Relaxed structures: BiSbTe3

Sheets with different numbers of (001) layers were taken from layered BiSbTe3, stacked as in the bulk. Indices refer to the conventional cell of the ordered crystal (P2/m). On the hexagonal axes of the simpler crystal in which Sb and Bi aren't told apart, (001) is of the type {0001}. Each sheet stands free in vacuum, and its atoms and in-plane lattice relaxed.

BiSbTe3 (P2/m), relaxed in PBE+D3(BJ) (Quantum ESPRESSO):
{"group": "P2/m", "cell": {"a": 7.505, "b": 4.325, "c": 10.301, "beta": 104.13}, "sites": [["Bi", "2m", 0.3989, 0, 0.2016], ["Sb", "2n", 0.0994, 0.5, 0.8034], ["Te", "1a", 0, 0, 0], ["Te", "1e", 0.5, 0.5, 0], ["Te", "2m", 0.2024, 0, 0.6323], ["Te", "2n", 0.2826, 0.5, 0.3759]]}
